Relaxed structures: Sr2TiFeO6

In Sr2TiFeO6, every Sr atom was replaced by Ca, Ba or Pb. Each began in the structure of Sr2TiFeO6, and the atoms and the lattice relaxed within its symmetry.

Ba2TiFeO6 (P4/mmm), held on the lattice of Sr2TiFeO6, spin-polarized, relaxed in PBEsol:
{"group": "P4/mmm", "cell": {"a": 3.86, "c": 7.587}, "sites": [["Ba", "2g", 0, 0, 0.2441], ["Fe", "1c", 0.5, 0.5, 0], ["O", "2e", 0, 0.5, 0.5], ["O", "2f", 0, 0.5, 0], ["O", "2h", 0.5, 0.5, 0.2436], ["Ti", "1d", 0.5, 0.5, 0.5]]}
